Relaxed structures: ScGa2AlO6

One point defect at a time was put into ScGa2AlO6: O vacancy (next to 1 Ga and 2 Sc); O vacancy (next to 1 Ga); Ga vacancy (site 2 of 2). The perfect cell has 30 atoms. Its lattice was held, and the atoms relaxed.

ScGa2AlO6 (Cm), relaxed in PBE (Quantum ESPRESSO):
{"group": "Cm", "cell": {"a": 11.354, "b": 3.061, "c": 6.446, "beta": 106.35}, "sites": [["Al", "2a", 0.3434, 0, 0.676], ["Ga", "2a", 0.112, 0, 0.8201], ["Ga", "2a", 0.1541, 0.5, 0.3497], ["O", "2a", 0.0145, 0.5, 0.7706], ["O", "2a", 0.1639, 0, 0.5534], ["O", "2a", 0.2034, 0, 0.1214], ["O", "2a", 0.3199, 0.5, 0.8468], ["O", "2a", 0.3336, 0.5, 0.4708], ["O", "2a", 0.4866, 0, 0.2206], ["Sc", "2a", 0.3686, 0.5, 0.1706]]}

A neutral O vacancy (next to 1 Ga and 2 Sc) in ScGa2AlO6 (Cm), 30-atom cell, relaxed in PBE (Quantum ESPRESSO):
29
Lattice="1.5238 -3.0612 -6.2631 5.6707 4.5918 -0.2648 5.6707 -4.5918 -0.2648" pbc="T T T"
O 8.945 -4.585 -5.655
Ga 11.267 -3.094 -5.662
O 8.94 -1.487 -5.658
Ga 5.618 -4.569 -5.392
O 3.194 -3.102 -5.352
Ga 5.635 -1.538 -5.304
O 6.649 0.004 -5.193
O 6.652 -3.077 -5.113
O 6.578 -6.125 -4.902
Al 8.425 -3.003 -4.532
Al 8.411 -0.06 -4.505
Al 2.789 -1.513 -4.306
O 10.315 -3.043 -3.952
O 4.649 -4.599 -3.681
O 4.631 -1.541 -3.63
O 8.075 -1.534 -3.374
O 8.261 1.532 -3.27
Ga 11.154 -1.524 -3.012
O 2.596 0.006 -3.007
Ga 4.462 -3.11 -2.391
Ga 4.458 0.041 -2.394
O 6.146 0.032 -1.658
O 6.133 -3.099 -1.601
Sc 7.508 -1.537 -1.468
Sc 7.504 1.465 -1.34
O 9.102 0.113 -1.142
Sc 1.856 0.071 -1.037
O 3.463 -1.529 -0.897
O 3.408 1.426 -0.809

A neutral O vacancy (next to 1 Ga) in ScGa2AlO6 (Cm), 30-atom cell, relaxed in PBE (Quantum ESPRESSO):
29
Lattice="1.5238 -3.0612 -6.2631 5.6707 4.5918 -0.2648 5.6707 -4.5918 -0.2648" pbc="T T T"
Ga 5.711 -4.597 -5.814
O 8.858 -1.561 -5.661
O 8.867 -4.582 -5.599
Ga 11.365 -3.025 -5.596
Ga 5.758 -1.536 -5.372
O 3.211 -3.054 -5.348
O 6.658 -6.085 -5.023
O 6.637 -3.108 -4.976
O 6.689 0.028 -4.994
Al 8.428 -3.055 -4.557
Al 8.501 -0.039 -4.607
Al 2.761 -1.511 -4.275
O 10.31 -3.03 -3.935
O 4.621 -4.65 -3.678
O 4.696 -1.484 -3.734
O 8.269 -1.554 -3.259
O 2.718 -2.941 -2.915
O 2.674 -0.057 -2.906
Ga 4.634 -3.082 -2.684
Ga 10.143 -1.493 -2.661
Ga 4.54 0.044 -2.507
O 6.136 -3.047 -1.64
O 6.152 -0.03 -1.649
O 6.164 3.042 -1.631
Sc 7.428 1.471 -1.375
Sc 7.491 -1.541 -1.32
O 9.123 -0.064 -1.078
Sc 1.709 0.026 -1.067
O 3.504 1.538 -0.845

A neutral Ga vacancy (site 2 of 2) in ScGa2AlO6 (Cm), 30-atom cell, spin-polarized, relaxed in PBE (Quantum ESPRESSO):
29
Lattice="1.5238 -3.0612 -6.2631 5.6707 4.5918 -0.2648 5.6707 -4.5918 -0.2648" pbc="T T T"
O 8.802 -4.561 -5.624
Ga 11.35 -3.115 -5.572
O 9.087 -1.51 -5.636
O 3.217 -3.087 -5.364
Ga 5.667 -4.596 -5.339
O 6.815 -3.151 -5.237
O 6.8 0.015 -5.166
O 6.675 -6.143 -5.029
Al 8.489 -2.972 -4.547
Al 8.51 -0.021 -4.53
Al 2.814 -1.562 -4.313
O 10.33 -3.071 -3.937
O 4.688 -4.561 -3.634
O 4.551 -1.439 -3.573
O 8.205 -4.417 -3.26
O 8.263 -1.486 -3.319
O 8.309 1.506 -3.249
Ga 10.122 -1.523 -2.587
Ga 4.525 -2.973 -2.483
Ga 4.486 0.03 -2.361
O 6.214 -0.008 -1.696
O 6.176 3.028 -1.681
O 6.129 -3.071 -1.595
Sc 7.414 -1.537 -1.415
Sc 7.465 1.518 -1.361
O 3.499 1.437 -1.221
O 9.18 -0.169 -1.11
Sc 1.734 -0.032 -1.11
O 3.48 -1.509 -0.866
